Computed properties of Y2TiAl9 (P-3m1)

This crystal was modelled from YAl3 (Pm-3m) by replacing 33.3% of the Y by Ti in an ordered pattern.

Structure relaxed by r2SCAN in the program VASP. Relaxed separately: the machine-learned potential PET-OMAD-S.

Computing times, on virtual CPUs of a shared Intel Xeon server
Method | k-points | One run
r2SCAN (VASP) | 7×7×5 | not given
rSCAN (GPAW) | 7×7×5 | 5.9 min on 2 CPUs
MS-B86bl (VASP) | 7×7×5 | not given
HSE06 (VASP) | 8×8×6 | not given
PET-OMAD-S | n/a | under 1 s on 1 CPU
PBEsol+DMFT (w2dynamics) | 6×6×6 | not given
One run is the wall time to compute the 12-atom cell from scratch, at fixed geometry with those k-points, plus any analysis of its bands, orbitals and charges, which differs between methods. HSE06 (VASP) takes its exact exchange from every second k-point along each axis. DMFT's k-points and times are for primitive cells, which can have fewer atoms, and one run covers its bands and all the iterations of its loop.

The thermal expansion is from quasi-harmonic theory to first order, for the perfect crystal. Against 74 measured crystals, r2SCAN's mean coefficient was typically 10% off, and one time in ten 30% or more. PBEsol's was no worse, at 9% and 21%. The phonons were computed in supercells, with k-meshes of their own and a smearing of 0.3 eV. The learned potential's expansion is only a rough guide: typically 10% off PBEsol's, and at times a third or more. A metal's electrons add a small part, which the learned potential leaves out. The heat capacity is that of harmonic phonons and any free electrons at the static lattice, with the work of expansion. Against 65 measured crystals, the heat capacity in r2SCAN or PBEsol was typically 1.5% off, and one time in ten 5% or more.

The crystal is trigonal (P-3m1). Its primitive cell in POSCAR format:
Y2TiAl9
1.0
-4.1521 4.1521 0
0 -4.1521 4.1521
4.1367 4.1367 4.1367
Al Ti Y
9 1 2
Direct
0.3292 0.1646 0.3181
0.6708 0.8354 0.6819
0 0.5 0
0.8354 0.1646 0.3181
0.1646 0.8354 0.6819
0.5 0.5 0
0.8354 0.6708 0.3181
0.1646 0.3292 0.6819
0.5 0 0
0 0 0
0.3333 0.6667 0.3422
0.6667 0.3333 0.6578

Formation energy (eV/atom): r2SCAN gives −0.414, PET-OMAD-S gives −0.403
Volume per atom (Å³): r2SCAN gives 17.83, PET-OMAD-S gives 17.68
Mean linear thermal expansion coefficient at 300 K (10⁻⁶/K): r2SCAN gives 12.6, PET-OMAD-S gives 12.7
Heat capacity at constant pressure at 300 K (J/(K·mol of atoms)): r2SCAN gives 23.1, PET-OMAD-S gives 23.0

It has no band gap in r2SCAN. It has none in HSE06 either. Dynamical mean-field theory (PBEsol+DMFT in w2dynamics; U = 3.7 eV and J = 0.57 eV on Ti d) describes the paramagnet at 600 K. Such results depend on U and J. The paramagnet is a Fermi liquid. It has a mass enhancement of 1.0 and no large unscreened d moment.

At 0 K, r2SCAN finds no imaginary vibration at the zone centre. Its r2SCAN energy of mixing from YAl3 and TiAl3 in the Pm-3m structure is +24 meV/atom.